Relaxed structures: Ta3VO10

Biaxial strain was applied to Ta3VO10 in the (001) plane. Positive strain is tensile. Indices refer to the conventional cell of the ordered crystal (Pm). The atoms and the rest of the lattice relaxed, so that the only stress is the imposed one.

Ta3VO10 (Pm), +1.2% biaxial strain in the (001) plane, relaxed in LDA:
{"group": "Pm", "cell": {"a": 3.894, "b": 3.798, "c": 12.474, "beta": 90.48}, "sites": [["O", "1a", 0.0134, 0, 0.6758], ["O", "1a", 0.4804, 0, 0.8455], ["O", "1a", 0.5075, 0, 0.151], ["O", "1a", 0.9935, 0, 0.3203], ["O", "1a", 0.9969, 0, 0.9957], ["O", "1b", 0.4857, 0.5, 0.3601], ["O", "1b", 0.498, 0.5, 0.6514], ["O", "1b", 0.9922, 0.5, 0.8053], ["O", "1b", 0.9993, 0.5, 0.188], ["O", "1b", 0.9999, 0.5, 0.5118], ["Ta", "1a", 0.0317, 0, 0.1451], ["Ta", "1a", 0.9509, 0, 0.8425], ["Ta", "1b", 0.9604, 0.5, 0.3593], ["V", "1b", 0.0902, 0.5, 0.6482]]}

Ta3VO10 (Pm), +2.4% biaxial strain in the (001) plane, relaxed in LDA:
{"group": "Pm", "cell": {"a": 3.94, "b": 3.843, "c": 12.382, "beta": 90.25}, "sites": [["O", "1a", 0.009, 0, 0.6757], ["O", "1a", 0.4711, 0, 0.844], ["O", "1a", 0.4973, 0, 0.1509], ["O", "1a", 0.9876, 0, 0.9954], ["O", "1a", 0.9978, 0, 0.3214], ["O", "1b", 0.4881, 0.5, 0.6522], ["O", "1b", 0.4986, 0.5, 0.3592], ["O", "1b", 0.9812, 0.5, 0.8066], ["O", "1b", 0.995, 0.5, 0.5124], ["O", "1b", 0.9974, 0.5, 0.1869], ["Ta", "1a", 0.0277, 0, 0.1457], ["Ta", "1a", 0.933, 0, 0.8415], ["Ta", "1b", 0.0299, 0.5, 0.3587], ["V", "1b", 0.0862, 0.5, 0.6496]]}

Ta3VO10 (Pm), +3.6% biaxial strain in the (001) plane, relaxed in LDA:
{"group": "Pm", "cell": {"a": 3.986, "b": 3.888, "c": 12.274, "beta": 90.19}, "sites": [["O", "1a", 0.0101, 0, 0.6755], ["O", "1a", 0.4702, 0, 0.8429], ["O", "1a", 0.4971, 0, 0.1512], ["O", "1a", 0.9873, 0, 0.9954], ["O", "1a", 0.9997, 0, 0.3225], ["O", "1b", 0.0001, 0.5, 0.1859], ["O", "1b", 0.4831, 0.5, 0.6525], ["O", "1b", 0.4968, 0.5, 0.3583], ["O", "1b", 0.9765, 0.5, 0.8075], ["O", "1b", 0.992, 0.5, 0.5126], ["Ta", "1a", 0.0378, 0, 0.1466], ["Ta", "1a", 0.9244, 0, 0.8405], ["Ta", "1b", 0.038, 0.5, 0.3578], ["V", "1b", 0.0867, 0.5, 0.6507]]}

Ta3VO10 (Pm), +3.6% biaxial strain in the (001) plane, other dimensions held, relaxed in LDA:
{"group": "Pm", "cell": {"a": 3.986, "b": 3.888, "c": 12.61, "beta": 90.4}, "sites": [["O", "1a", 0.0059, 0, 0.6783], ["O", "1a", 0.4807, 0, 0.8448], ["O", "1a", 0.493, 0, 0.1502], ["O", "1a", 0.9895, 0, 0.9962], ["O", "1a", 0.9991, 0, 0.3206], ["O", "1b", 0.4772, 0.5, 0.6515], ["O", "1b", 0.4943, 0.5, 0.3593], ["O", "1b", 0.9823, 0.5, 0.8059], ["O", "1b", 0.9963, 0.5, 0.5116], ["O", "1b", 0.9983, 0.5, 0.1879], ["Ta", "1a", 0.0316, 0, 0.1451], ["Ta", "1a", 0.9374, 0, 0.8421], ["Ta", "1b", 0.0342, 0.5, 0.3581], ["V", "1b", 0.0802, 0.5, 0.6484]]}
